Relaxed structures: Fe2CoAg

Films of Fe2CoAg with (110) faces were cut to different thicknesses. Each has the bulk's composition, and bare surfaces. Indices refer to the conventional cell of the ordered crystal (Pmmm). The in-plane lattice was held at the bulk's, and all atoms relaxed.

Fe2CoAg (Pmmm), spin-polarized, relaxed in PBE (GPAW):
{"group": "Pmmm", "cell": {"a": 2.752, "b": 3.462, "c": 5.595}, "sites": [["Ag", "1f", 0.5, 0.5, 0], ["Co", "1h", 0.5, 0.5, 0.5], ["Fe", "2q", 0, 0, 0.2892]]}

The (110) surface of Fe2CoAg (Pmmm), 4.3 Å film, spin-polarized, relaxed in PBE (GPAW):
8
Lattice="5.5953 0 0 0 4.4228 0 0 0 15.147" pbc="T T F"
Ag 0 0.678 6.05
Co 2.798 0.633 6.431
Fe 1.515 2.886 6.813
Fe 4.08 2.886 6.813
Fe 1.515 0.861 8.334
Fe 4.08 0.861 8.334
Co 2.798 3.114 8.716
Ag 0 3.069 9.097

The (110) surface of Fe2CoAg (Pmmm), 6.4 Å film, spin-polarized, relaxed in PBE (GPAW):
12
Lattice="5.5953 0 0 0 4.4228 0 0 0 17.294" pbc="T T F"
Ag 0 0.577 6.365
Fe 1.642 2.758 6.547
Fe 3.954 2.758 6.547
Co 2.798 0.547 6.621
Fe 1.574 1.024 8.647
Fe 4.022 1.024 8.647
Ag 0 3.235 8.647
Co 2.798 3.235 8.647
Co 2.798 1.5 10.673
Fe 1.642 3.713 10.747
Fe 3.954 3.713 10.747
Ag 0 1.47 10.929

The (110) surface of Fe2CoAg (Pmmm), 8.6 Å film, spin-polarized, relaxed in PBE (GPAW):
16
Lattice="5.5953 0 0 0 4.4228 0 0 0 19.441" pbc="T T F"
Ag 0 0.858 6.221
Co 2.798 0.815 6.464
Fe 1.603 3.064 6.689
Fe 3.992 3.064 6.689
Fe 1.568 1.281 8.44
Fe 4.028 1.281 8.44
Ag 0 3.508 8.787
Co 2.798 3.514 8.803
Co 2.798 1.257 10.638
Ag 0 1.263 10.654
Fe 1.568 3.49 11.001
Fe 4.028 3.49 11.001
Fe 1.603 1.707 12.752
Fe 3.992 1.707 12.752
Co 2.798 3.956 12.977
Ag 0 3.913 13.22
